Computed properties of KPb2GaSe4 (I-4)

This crystal was built from LiCd2GaSe4 (I-4) by replacing Li by K, then replacing Cd by Pb.

We optimised the atoms and lattice with plane-wave r2SCAN in our DFT code, keeping the symmetry. We then ran the hybrid HSE06 (our DFT code) on the result. For comparison we relaxed it with PBEsol (our DFT code).

Computing times, on virtual CPUs of a shared AMD EPYC server
Method | k-points | One run
r2SCAN (our DFT code) | 9×9×9 | 3.3 min on 2 CPUs
r2SCAN (GPAW) | 9×9×9 | not given
PBEsol (our DFT code) | 9×9×9 | 3.6 min on 1 CPU
HLE17 (VASP) | 9×9×9 | not given
r2SCAN+rVV10 (our DFT code) | 9×9×9 | 1.7 min on 2 CPUs
HISS (our DFT code) | 5×5×5 | 58 s on 6 CPUs
HSE06 (our DFT code) | 5×5×5 | 57 s on 6 CPUs
One run is the wall time to compute the 8-atom cell from scratch, at fixed geometry with those k-points, plus any analysis of its bands, orbitals and charges, which differs between methods.

A machine-learned potential finds that this structure, once disturbed, distorts and gains at least 45 meV per atom. Spin-orbit coupling is left out of the properties listed below, though the crystal holds Pb.

data_KPb2GaSe4
_symmetry_space_group_name_H-M 'I-4'
_symmetry_Int_Tables_number 82
_cell_length_a 6.46
_cell_length_b 6.46
_cell_length_c 13.755
_cell_angle_alpha 90
_cell_angle_beta 90
_cell_angle_gamma 90
loop_
_atom_site_label
_atom_site_fract_x
_atom_site_fract_y
_atom_site_fract_z
K1 0 0 0
Ga1 0 0.5 0.25
Se1 0.2253 0.2996 0.1445
Pb1 0 0 0.5
Pb2 0.5 0 0.25

K has 4 Se at 3.13 Å; Ga has 4 Se at 2.43 Å; Pb has 4 Se at 2.96 to 3.00 Å.

At 0 K, the machine-learned potential MACE-MPA-0 finds it unstable against strain.

Band gap (eV): r2SCAN gives 0.79, HSE06 gives 1.14, PBEsol gives 0.51
Formation energy (eV/atom): r2SCAN gives −0.682, PBEsol gives −0.511
Volume per atom (Å³): r2SCAN gives 35.87, PBEsol gives 35.10
Harmonic-mean electron mass (m_e): r2SCAN gives 0.549, PBEsol gives 0.532
Harmonic-mean hole mass (m_e): r2SCAN gives 0.73, PBEsol gives 0.70

In r2SCAN the gap is indirect; the valence edge is mainly Se p. HLE17 in the program VASP disagrees on the harmonic-mean hole mass, giving 0.99 m_e.